Relaxed structures: ZnGa2O4

One point defect at a time was put into ZnGa2O4: Ga vacancy; O interstitial. The perfect cell has 28 atoms. Its lattice was held, and the atoms relaxed.

A neutral O interstitial in ZnGa2O4 (Fd-3m), 28-atom cell, relaxed in PBE (VASP):
29
Lattice="4.2318 0 4.2318 4.2318 0 -4.2318 0 8.4637 0" pbc="T T T"
O 5.161 3.324 -3.213
O 3.247 5.26 -3.217
Ga 3.173 3.259 -3.099
Ga 5.243 5.308 -3.124
O 5.309 7.251 -3.068
Zn 6.15 2.373 -1.82
O 7.264 7.34 -1.162
Ga 3.126 1.014 -1.148
O 3.079 3.069 -1.112
O 5.377 5.391 -1.097
Ga 5.256 7.406 -1.063
Ga 1.058 3.2 -1.017
Ga 7.391 5.343 -0.987
O 3.267 7.45 -1.014
O 5.091 0.994 -0.884
O 0.945 5.218 -0.921
O 7.513 3.377 -0.837
Zn 4.212 4.211 0.061
O 2.646 0.695 0.73
Ga 3.132 7.295 1.023
O 5.108 7.569 0.972
Ga 5.331 1.116 1.077
O 7.319 1.177 1.121
O 5.461 3.174 1.201
O 3.052 5.36 1.201
O 3.484 1.622 1.462
Zn 6.272 6.366 2.112
O 5.384 1.191 3.044
Zn 4.253 0.02 4.198
